Relaxed structures: Ga3NP2

One point defect at a time was put into Ga3NP2: P vacancy; N-on-P antisite; Ga interstitial. The perfect cell has 30 atoms. Its lattice was held, and the atoms relaxed.

Ga3NP2 (I-4m2), relaxed in r2SCAN (VASP):
{"group": "I-4m2", "cell": {"a": 3.651, "c": 15.259}, "sites": [["Ga", "2a", 0, 0, 0], ["Ga", "4e", 0, 0, 0.3147], ["N", "2c", 0, 0.5, 0.25], ["P", "4f", 0, 0.5, 0.5925]]}

A neutral P vacancy in Ga3NP2 (I-4m2), 30-atom cell, relaxed in r2SCAN (VASP):
29
Lattice="-7.3025 3.6513 0 -3.6513 -7.3025 0 5.4769 1.8256 7.6295" pbc="T T T"
P -3.605 -5.472 1.387
P -3.64 -1.852 1.416
P -7.314 -1.799 1.416
P -7.349 1.82 1.387
P -3.651 1.826 1.385
Ga -5.477 -1.826 2.84
Ga -5.506 1.799 2.792
Ga -1.797 1.853 2.792
Ga -1.817 -5.525 2.863
Ga -1.834 -1.778 2.863
N -5.467 -3.663 3.814
N 1.791 -0.052 3.824
N -5.487 0.011 3.814
N -1.791 0.052 3.824
N -1.826 -3.651 3.857
Ga -0.002 -3.704 4.832
Ga -3.649 -3.598 4.832
Ga 0 0 4.843
Ga -3.642 0.263 4.765
Ga -3.66 3.388 4.765
P -3.595 -1.652 6.197
P 3.595 1.652 6.197
P 0.221 -1.858 6.27
P -0.221 1.858 6.27
Ga -5.477 -1.826 7.601
Ga -1.717 -1.801 7.625
Ga 2.25 -1.826 7.602
Ga -2.25 1.826 7.602
Ga 1.717 1.801 7.625

A neutral P vacancy in Ga3NP2 (I-4m2), 30-atom cell, relaxed in PBEsol (VASP):
29
Lattice="-7.2851 3.6425 0 -3.6425 -7.2851 0 5.4638 1.8213 7.6106" pbc="T T T"
Ga -7.171 -3.616 0
Ga -3.757 -0.027 0
P -3.596 -5.45 1.378
P -3.635 -1.859 1.408
P -7.293 -1.783 1.408
P -7.332 1.808 1.378
P -3.643 1.821 1.388
Ga -5.464 -1.821 2.845
Ga -5.495 1.791 2.792
Ga -1.79 1.851 2.792
Ga -1.811 -5.513 2.858
Ga -1.831 -1.772 2.858
N -5.454 -3.653 3.81
N -1.821 -3.643 3.846
N 1.785 -0.054 3.816
N -5.473 0.01 3.81
N -1.785 0.054 3.816
Ga -0.005 -3.697 4.816
Ga -3.637 -3.588 4.816
Ga 0 0 4.826
Ga -3.631 0.275 4.76
Ga -3.654 3.368 4.76
P -3.582 -1.644 6.183
P 3.582 1.644 6.183
P 0.228 -1.855 6.257
P -0.228 1.855 6.257
Ga -5.464 -1.821 7.583
Ga 2.264 -1.822 7.56
Ga -2.264 1.822 7.56

A neutral N-on-P antisite in Ga3NP2 (I-4m2), 30-atom cell, relaxed in r2SCAN (VASP):
30
Lattice="-7.3025 3.6513 0 -3.6513 -7.3025 0 5.4769 1.8256 7.6295" pbc="T T T"
Ga -7.241 -3.641 0.027
Ga -3.713 -0.01 0.027
Ga 0 0 0.015
P -3.601 -5.436 1.366
P -3.639 -1.887 1.371
P -7.315 -1.764 1.371
P -7.353 1.784 1.366
P -3.651 1.826 1.42
Ga -1.802 -5.525 2.841
Ga -5.477 -1.826 2.834
Ga -1.849 -1.777 2.841
Ga -5.504 1.79 2.808
Ga -1.799 1.861 2.808
N -1.826 -3.651 3.822
N -5.509 -3.671 3.86
N 1.835 -0.068 3.856
N -5.444 0.02 3.86
N -1.835 0.068 3.856
Ga -0.011 -3.686 4.807
Ga -3.64 -3.617 4.807
Ga 0 0 4.817
Ga -3.643 0.183 4.949
Ga -3.659 3.468 4.949
P -3.617 -1.755 6.237
P 0.081 -1.85 6.223
N -3.651 1.826 6.164
P -0.081 1.85 6.223
P 3.617 1.755 6.237
Ga 2.08 -1.834 7.434
Ga -2.08 1.834 7.434

A neutral N-on-P antisite in Ga3NP2 (I-4m2), 30-atom cell, relaxed in PBEsol (VASP):
30
Lattice="-7.2851 3.6425 0 -3.6425 -7.2851 0 5.4638 1.8213 7.6106" pbc="T T T"
Ga -7.222 -3.63 0.03
Ga -3.705 -0.012 0.03
Ga 0 0 0.018
P -3.591 -5.417 1.361
P -3.631 -1.89 1.367
P -7.296 -1.752 1.367
P -7.337 1.774 1.361
P -3.643 1.821 1.42
Ga -1.797 -5.513 2.84
Ga -5.464 -1.821 2.834
Ga -1.845 -1.772 2.84
Ga -5.493 1.783 2.805
Ga -1.792 1.86 2.805
N -1.821 -3.643 3.813
N 1.83 -0.07 3.846
N -1.83 0.07 3.846
N -5.498 -3.66 3.852
N -5.429 0.018 3.852
Ga -0.012 -3.679 4.791
Ga -3.631 -3.607 4.791
Ga 0 0 4.801
Ga -3.633 0.184 4.932
Ga -3.652 3.458 4.932
N -3.643 1.821 6.14
P -3.607 -1.75 6.222
P 0.082 -1.846 6.209
P -0.082 1.846 6.209
P 3.607 1.75 6.222
Ga 2.083 -1.83 7.408
Ga -2.083 1.83 7.408

A neutral Ga interstitial in Ga3NP2 (I-4m2), 30-atom cell, spin-polarized, relaxed in r2SCAN (VASP):
31
Lattice="-7.3025 3.6513 0 -3.6513 -7.3025 0 5.4769 1.8256 7.6295" pbc="T T T"
Ga -7.316 -0.01 0.027
Ga -3.765 -3.719 0.084
Ga -7.179 -3.599 0.162
P -3.6 -1.726 1.189
P -3.718 1.741 1.328
P -3.686 -5.576 1.431
P -7.308 1.804 1.413
P -7.209 -1.79 1.553
Ga -1.916 1.176 2.624
Ga -1.884 -2.01 2.737
Ga -5.248 -1.378 2.733
Ga -1.845 -5.499 2.844
Ga -5.487 1.929 2.815
N -1.65 -3.709 3.788
N -4.614 -2.787 3.807
N -1.95 -0.334 3.825
N 1.555 0.014 3.824
N -5.396 0.232 3.845
Ga -2.207 3.224 3.809
Ga 0.115 -3.63 4.749
Ga -0.199 -0.058 4.798
Ga -3.244 -3.455 4.915
Ga -3.674 -0.037 4.898
Ga -4.229 3.601 5.034
P -0.14 1.873 6.06
P 0.03 -5.441 6.152
P -0.024 -1.852 6.23
P -3.517 -1.768 6.426
P -3.744 1.766 6.352
Ga 1.756 1.879 7.39
Ga -1.812 5.405 7.602

A neutral Ga interstitial in Ga3NP2 (I-4m2), 30-atom cell, spin-polarized, relaxed in PBEsol (VASP):
31
Lattice="-7.2851 3.6425 0 -3.6425 -7.2851 0 5.4638 1.8213 7.6106" pbc="T T T"
Ga -7.298 -0.012 0.035
Ga -3.764 -3.709 0.083
Ga -7.151 -3.591 0.173
P -3.589 -1.712 1.173
P -3.71 1.73 1.326
P -3.681 -5.56 1.433
P -7.291 1.8 1.419
P -7.186 -1.787 1.563
Ga -1.915 1.153 2.618
Ga -1.89 -2.017 2.732
Ga -5.225 -1.361 2.727
Ga -1.842 -5.49 2.844
Ga -5.469 1.934 2.816
N -1.64 -3.71 3.776
N -4.59 -2.771 3.795
N -1.955 -0.348 3.818
N 1.546 0.018 3.817
N -5.377 0.242 3.838
Ga -2.194 3.217 3.802
Ga 0.121 -3.621 4.722
Ga -0.21 -0.06 4.777
Ga -3.223 -3.442 4.904
Ga -3.666 -0.039 4.886
Ga -4.228 3.593 5.025
P -0.162 1.874 6.027
P 0.038 -5.422 6.129
P -0.028 -1.851 6.206
P -3.732 1.76 6.339
P -3.505 -1.763 6.421
Ga 1.743 1.881 7.346
Ga -1.811 5.39 7.588
